SnSi6C3 (Cm)

The starting structure is that of Si (Fd-3m), with 3/10 of the Si replaced by C and 1/10 of the Si replaced by Sn in one ordered arrangement.

Method
Our DFT code relaxed the cell in r2SCAN, with our DFT code's soft PAW datasets, plane waves to 500 eV, Gaussian smearing of 0.1 eV. A copy was also relaxed with PBEsol (our DFT code) and the machine-learned potential PET-OMAD-S.

Computing times, on virtual CPUs of a shared Intel Xeon (Granite Rapids) server
Method | k-points | One run
r2SCAN (our DFT code) | 12×12×12 | 5.1 min on 4 CPUs
r2SCAN (VASP) | 12×12×12 | not given
PBEsol (our DFT code) | 12×12×12 | 3.1 min on 4 CPUs
PET-OMAD-S | n/a | under 1 s on 1 CPU
One run is the wall time to compute the 10-atom cell from scratch, at fixed geometry with those k-points, plus any analysis of its bands, orbitals and charges, which differs between methods.

A machine-learned potential finds that this structure, once disturbed, distorts and gains at least 6 meV per atom. The density of states is a broadened average over interpolated bands, and can be 20% or more from the value at the Fermi level itself. The formation energy's elemental references include diamond-cubic C. The k-mesh alone can make changes of about 3% in the density of states, so its trend here is hardly resolved.

Structure
The crystal is monoclinic (Cm). Its primitive cell in extended XYZ format, in Å:
10
Lattice="0 -2.8917 0 6.3398 1.4458 -0.0519 1.359 1.4458 7.5528" pbc="T T T"
C 1.775 -1.446 3.249
C 2.057 0 0.384
C 3.005 0 7.158
Si 1.414 0 2.168
Si 1.218 0 6.467
Si 6.83 0 4.642
Si 5.415 1.446 7.505
Si 4.376 0 5.694
Si 3.51 -1.446 3.935
Sn 5.157 1.446 2.005

Properties
Formation energy (eV/atom): r2SCAN gives 0.497, PBEsol gives 0.403, PET-OMAD-S gives 0.401
Volume per atom (Å³): r2SCAN gives 13.87, PBEsol gives 13.67, PET-OMAD-S gives 13.73
Bulk modulus (GPa): PET-OMAD-S gives 125
Density of states at E_F (states/eV per atom): r2SCAN gives 0.19, PBEsol gives 0.21

It has no band gap in r2SCAN.

Stability
At 0 K, PET-OMAD-S finds it unstable, with imaginary vibration in a supercell of 80 atoms (down to 90i cm⁻¹). In r2SCAN it is unstable against its elements.